Relaxed structures: CeRu4P12

One point defect at a time was put into CeRu4P12: P vacancy; Ru vacancy. The perfect cell has 34 atoms. Its lattice was held, and the atoms relaxed.

CeRu4P12 (Im-3), relaxed in PBEsol (VASP):
{"group": "Im-3", "cell": {"a": 8.007}, "sites": [["Ce", "2a", 0, 0, 0], ["P", "24g", 0, 0.1446, 0.3555], ["Ru", "8c", 0.25, 0.25, 0.25]]}

A neutral P vacancy in CeRu4P12 (Im-3), 34-atom cell, spin-polarized, relaxed in PBEsol (VASP):
33
Lattice="0 8.0073 0 8.0073 0 0 0 0 -8.0073" pbc="T T T"
P 0.001 2.845 -6.86
P 2.861 4.003 -6.85
P 5.168 4.009 -6.845
P 0.005 5.157 -6.845
Ru 2.015 1.999 -6.002
Ru 6.026 2.014 -5.965
Ru 2.014 5.999 -6.005
Ru 6.013 6.015 -6.002
P 6.867 0.001 -5.159
P 4.015 1.147 -5.155
P 4.011 6.851 -5.162
P 1.171 7.999 -5.156
P 1.136 2.83 -4.004
P 6.803 2.809 -4.004
Ce 3.963 4.022 -4.004
P 1.139 5.149 -4.004
P 6.83 5.154 -4.004
P 4.015 1.147 -2.852
P 1.171 7.999 -2.852
P 6.867 0.001 -2.848
P 4.011 6.851 -2.845
Ru 2.015 1.999 -2.005
Ru 6.026 2.014 -2.042
Ru 2.014 5.999 -2.002
Ru 6.013 6.015 -2.006
P 2.861 4.003 -1.157
P 5.168 4.009 -1.162
P 0.005 5.157 -1.162
P 0.001 2.845 -1.148
P 2.654 1.095 0
P 2.89 6.877 0
P 5.186 7.023 0
Ce 0.015 7.93 0

A neutral Ru vacancy in CeRu4P12 (Im-3), 34-atom cell, relaxed in PBEsol (VASP):
{"group": "R-3", "cell": {"a": 11.324, "c": 13.869}, "sites": [["Ce", "6c", 0, 0, 0.2529], ["P", "18f", 0.0219, 0.1876, 0.5809], ["P", "18f", 0.0224, 0.1888, 0.0839], ["P", "18f", 0.0472, 0.5956, 0.3455], ["P", "18f", 0.0475, 0.5962, 0.8461], ["Ru", "3a", 0, 0, 0], ["Ru", "9d", 0, 0.5, 0.5], ["Ru", "9e", 0, 0.5, 0]]}
